Relaxed structures: SiCoGe

A uniaxial stress strained SiCoGe along [010]. Positive strain is tensile. The atoms and the rest of the lattice relaxed, so that the only stress is the imposed one.

SiCoGe (Pnma), relaxed in N12 (VASP):
{"group": "Pnma", "cell": {"a": 6.746, "b": 3.729, "c": 6.371}, "sites": [["Co", "4c", 0.0901, 0.25, 0.4106], ["Ge", "4c", 0.2235, 0.25, 0.0683], ["Si", "4c", 0.0127, 0.25, 0.7608]]}

SiCoGe (Pnma), -2% uniaxial strain along [010], relaxed in r2SCAN (VASP):
{"group": "Pnma", "cell": {"a": 7.134, "b": 3.699, "c": 6.331}, "sites": [["Co", "4c", 0.086, 0.25, 0.4092], ["Ge", "4c", 0.226, 0.25, 0.0635], ["Si", "4c", 0.0117, 0.25, 0.7596]]}

SiCoGe (Pnma), -2% uniaxial strain along [010], relaxed in PBEsol (VASP):
{"group": "Pnma", "cell": {"a": 7.09, "b": 3.684, "c": 6.323}, "sites": [["Co", "4c", 0.0871, 0.25, 0.4104], ["Ge", "4c", 0.2285, 0.25, 0.0671], ["Si", "4c", 0.0123, 0.25, 0.7625]]}

SiCoGe (Pnma), -2% uniaxial strain along [010], relaxed in N12 (VASP):
{"group": "Pnma", "cell": {"a": 6.853, "b": 3.654, "c": 6.381}, "sites": [["Co", "4c", 0.0915, 0.25, 0.4106], ["Ge", "4c", 0.2234, 0.25, 0.0692], ["Si", "4c", 0.0175, 0.25, 0.7614]]}

SiCoGe (Pnma), -1% uniaxial strain along [010], relaxed in r2SCAN (VASP):
{"group": "Pnma", "cell": {"a": 7.083, "b": 3.737, "c": 6.326}, "sites": [["Co", "4c", 0.0848, 0.25, 0.4089], ["Ge", "4c", 0.2263, 0.25, 0.0632], ["Si", "4c", 0.0098, 0.25, 0.7594]]}

SiCoGe (Pnma), -1% uniaxial strain along [010], relaxed in PBEsol (VASP):
{"group": "Pnma", "cell": {"a": 7.036, "b": 3.722, "c": 6.318}, "sites": [["Co", "4c", 0.0861, 0.25, 0.4102], ["Ge", "4c", 0.2286, 0.25, 0.0667], ["Si", "4c", 0.0103, 0.25, 0.7622]]}

SiCoGe (Pnma), -1% uniaxial strain along [010], relaxed in N12 (VASP):
{"group": "Pnma", "cell": {"a": 6.792, "b": 3.692, "c": 6.378}, "sites": [["Co", "4c", 0.0907, 0.25, 0.4106], ["Ge", "4c", 0.2235, 0.25, 0.0688], ["Si", "4c", 0.0152, 0.25, 0.7611]]}

SiCoGe (Pnma), +1% uniaxial strain along [010], relaxed in r2SCAN (VASP):
{"group": "Pnma", "cell": {"a": 7.007, "b": 3.812, "c": 6.314}, "sites": [["Co", "4c", 0.0829, 0.25, 0.4083], ["Ge", "4c", 0.2266, 0.25, 0.063], ["Si", "4c", 0.0066, 0.25, 0.7588]]}

SiCoGe (Pnma), +1% uniaxial strain along [010], relaxed in PBEsol (VASP):
{"group": "Pnma", "cell": {"a": 6.953, "b": 3.797, "c": 6.308}, "sites": [["Co", "4c", 0.0844, 0.25, 0.4098], ["Ge", "4c", 0.2284, 0.25, 0.0661], ["Si", "4c", 0.0069, 0.25, 0.7613]]}

SiCoGe (Pnma), +1% uniaxial strain along [010], relaxed in N12 (VASP):
{"group": "Pnma", "cell": {"a": 6.706, "b": 3.766, "c": 6.362}, "sites": [["Co", "4c", 0.0896, 0.25, 0.4108], ["Ge", "4c", 0.2236, 0.25, 0.0679], ["Si", "4c", 0.01, 0.25, 0.7607]]}

SiCoGe (Pnma), +2% uniaxial strain along [010], relaxed in r2SCAN (VASP):
{"group": "Pnma", "cell": {"a": 6.974, "b": 3.85, "c": 6.307}, "sites": [["Co", "4c", 0.0821, 0.25, 0.408], ["Ge", "4c", 0.2265, 0.25, 0.0629], ["Si", "4c", 0.0051, 0.25, 0.7584]]}

SiCoGe (Pnma), +2% uniaxial strain along [010], relaxed in PBEsol (VASP):
{"group": "Pnma", "cell": {"a": 6.917, "b": 3.835, "c": 6.302}, "sites": [["Co", "4c", 0.0839, 0.25, 0.4098], ["Ge", "4c", 0.2282, 0.25, 0.066], ["Si", "4c", 0.005, 0.25, 0.761]]}

SiCoGe (Pnma), +2% uniaxial strain along [010], relaxed in N12 (VASP):
{"group": "Pnma", "cell": {"a": 6.671, "b": 3.804, "c": 6.352}, "sites": [["Co", "4c", 0.0892, 0.25, 0.411], ["Ge", "4c", 0.2235, 0.25, 0.0676], ["Si", "4c", 0.0074, 0.25, 0.7605]]}

SiCoGe (Pnma), +2% uniaxial strain along [010], other dimensions held, relaxed in r2SCAN (VASP):
{"group": "Pnma", "cell": {"a": 7.042, "b": 3.85, "c": 6.321}, "sites": [["Co", "4c", 0.0815, 0.25, 0.4073], ["Ge", "4c", 0.2266, 0.25, 0.0624], ["Si", "4c", 0.0066, 0.25, 0.7576]]}

SiCoGe (Pnma), +2% uniaxial strain along [010], other dimensions held, relaxed in PBEsol (VASP):
{"group": "Pnma", "cell": {"a": 6.992, "b": 3.835, "c": 6.313}, "sites": [["Co", "4c", 0.0833, 0.25, 0.4092], ["Ge", "4c", 0.2287, 0.25, 0.0657], ["Si", "4c", 0.0062, 0.25, 0.7605]]}

SiCoGe (Pnma), +2% uniaxial strain along [010], other dimensions held, relaxed in N12 (VASP):
{"group": "Pnma", "cell": {"a": 6.746, "b": 3.804, "c": 6.371}, "sites": [["Co", "4c", 0.0883, 0.25, 0.4104], ["Ge", "4c", 0.2239, 0.25, 0.0673], ["Si", "4c", 0.0088, 0.25, 0.76]]}
